Ti3AsN2 (P63/mmc)

This crystal was built from Ti3AuN2 (P63/mmc) by replacing Au by As.

r2SCAN: meta-GGA DFT (our DFT code), gave the structure
PBEsol: plane-wave DFT (our DFT code), relaxed for itself

Computing times, on virtual CPUs of a shared Intel Xeon server
Method | k-points | One run
r2SCAN (our DFT code) | 12×12×2 | 78 s on 1 CPU
PBEsol (our DFT code) | 12×12×2 | 50 s on 1 CPU
r2SCAN-L (VASP) | 12×12×2 | not given
MS2 (VASP) | 12×12×2 | not given
HSE06 (our DFT code) | 11×11×2 | 92 s on 6 CPUs
HISS+SOC (our DFT code) | 11×11×2 | 3.1 min on 16 CPUs
One run is the wall time to compute the 12-atom cell from scratch, at fixed geometry with those k-points, plus any analysis of its bands, orbitals and charges, which differs between methods.

The resistivity is only the part that phonons cause in a perfect, ordered crystal, by the Boltzmann equation with harmonic phonons and no thermal expansion. In tests, half of 74 compounds measured 1.1 to 2 times r2SCAN's value, or 1.2 to 2.1 times PBEsol's, in part from their defects. A quarter measured more, carbides often several times as much, and a few about a third less than was computed. With a mean free path under about 3 nm a real metal's resistivity begins to saturate. That is left out, and may be why PBEsol puts titanium's and vanadium's about 25% high. Vanadium's is 60% high in r2SCAN, which makes its coupling too strong. The mean over directions is the inverse of the mean conductivity, and is near a polycrystal's value.

The crystal is hexagonal (P63/mmc). Its primitive cell in extended XYZ format, in Å:
12
Lattice="3.1248 0 0 -1.5624 2.7061 0 0 0 16.5527" pbc="T T T"
N 0 1.804 9.487
N 1.562 0.902 7.066
N 1.562 0.902 1.211
N 0 1.804 15.342
Ti 0 0 0
Ti 0 0 8.276
Ti 0 1.804 2.268
Ti 1.562 0.902 14.285
Ti 1.562 0.902 10.545
Ti 0 1.804 6.008
As 0 0 4.138
As 0 0 12.415

Property | r2SCAN | PBEsol
Formation energy (eV/atom) | −1.560 | −1.560
Volume per atom (Å³) | 11.66 | 11.40
Resistivity from phonons at 300 K (mean over directions), in μΩ cm | 45.0 | 40.3
Bulk modulus (GPa) | n/a | 218

It has no band gap in r2SCAN, and the states at the Fermi level are mainly Ti d. It has none in HSE06 or HISS+SOC either.

At 0 K, r2SCAN finds no imaginary vibration in a supercell of 600 atoms.